Relaxed structures: GaN

Biaxial strain was applied to GaN in the (11-20) plane. Positive strain is tensile. The atoms and the rest of the lattice relaxed, so that the only stress is the imposed one.

GaN (P63mc), -1.2% biaxial strain in the (11-20) plane, relaxed in PBE (VASP):
{"group": "Cmc2_1", "cell": {"a": 3.243, "b": 5.508, "c": 5.181}, "sites": [["Ga", "4a", 0, 0.3328, 0.0016], ["N", "4a", 0, 0.3313, 0.6234]]}

GaN (P63mc), +1.2% biaxial strain in the (11-20) plane, relaxed in PBE (VASP):
{"group": "Cmc2_1", "cell": {"a": 3.198, "b": 5.642, "c": 5.307}, "sites": [["Ga", "4a", 0, 0.3338, 0.5002], ["N", "4a", 0, 0.335, 0.1248]]}

GaN (P63mc), +2.4% biaxial strain in the (11-20) plane, relaxed in PBE (VASP):
{"group": "Cmc2_1", "cell": {"a": 3.179, "b": 5.709, "c": 5.37}, "sites": [["Ga", "4a", 0, 0.3341, 0.4998], ["N", "4a", 0, 0.3364, 0.1252]]}

GaN (P63mc), +2.4% biaxial strain in the (11-20) plane, other dimensions held, relaxed in PBE (VASP):
{"group": "Cmc2_1", "cell": {"a": 3.219, "b": 5.709, "c": 5.37}, "sites": [["Ga", "4a", 0, 0.3338, 0.5002], ["N", "4a", 0, 0.3353, 0.1248]]}
